Crystal record: Cd4O2TeSe (I-4)

Cd4O2TeSe was modelled from Cd2OSe (I-42d) by replacing 50% of the Se by Te in an ordered pattern.

How was it computed?
Structure relaxed by r2SCAN in the program VASP. Also run on that structure: the hybrid HSE06 (VASP). Relaxed separately: PBEsol (VASP) and the machine-learned potential MACE-MPA-0.

Computing times, on virtual CPUs of a shared AMD EPYC server
Method | k-points | One run
r2SCAN (VASP) | 9×9×9 | not given
r2SCAN (GPAW) | 9×9×9 | 31 min on 8 CPUs
PBEsol (VASP) | 9×9×9 | not given
revTPSS (VASP) | 9×9×9 | not given
SCAN+rVV10 (VASP) | 9×9×9 | not given
HSEsol (VASP) | 3×3×3 | not given
HSE06 (VASP) | 5×5×5 | not given
MACE-MPA-0 | n/a | under 1 s on 1 CPU
One run is the wall time to compute the 8-atom cell from scratch, at fixed geometry with those k-points, plus any analysis of its bands, orbitals and charges, which differs between methods. Semilocal runs correct the energies, forces and stresses of HSEsol (VASP) for a coarse k-mesh, and a single run's time leaves them out.

Spin-orbit coupling is left out of the properties listed below, though the crystal holds Te.

Where are the atoms?
data_Cd4O2TeSe
_symmetry_space_group_name_H-M 'I-4'
_symmetry_Int_Tables_number 82
_cell_length_a 5.732
_cell_length_b 5.732
_cell_length_c 11.13
_cell_angle_alpha 90
_cell_angle_beta 90
_cell_angle_gamma 90
loop_
_atom_site_label
_atom_site_fract_x
_atom_site_fract_y
_atom_site_fract_z
O1 0 0.5 0.25
O2 0 0 0
Te1 0.5 0 0.25
Se1 0 0 0.5
Cd1 0.2404 0.3292 0.3798

Cd has 2 O at 2.22 to 2.23, 1 Se at 2.69 and 1 Te at 2.80 Å.

What does the calculation predict?
Property | r2SCAN | HSE06 | PBEsol | MACE-MPA-0
Band gap (eV) | 0.20 | 0.68 | 0.00 | n/a
Formation energy (eV/atom) | −0.850 | n/a | −0.686 | −0.779
Volume per atom (Å³) | 22.85 | n/a | 22.39 | 23.40
Bulk modulus (GPa) | n/a | n/a | 70 | 57
Shear modulus (GPa) | n/a | n/a | 14 | 15
Debye temperature from elasticity (K) | n/a | n/a | 177 | 184

The r2SCAN gap is so narrow that the bands may be crossed or inverted.

What is known of its stability?
At 0 K, PBEsol finds no imaginary vibration at the zone centre. Its r2SCAN energy of mixing from Cd2OSe and Cd2OTe in the I-42d structure is +6 meV/atom.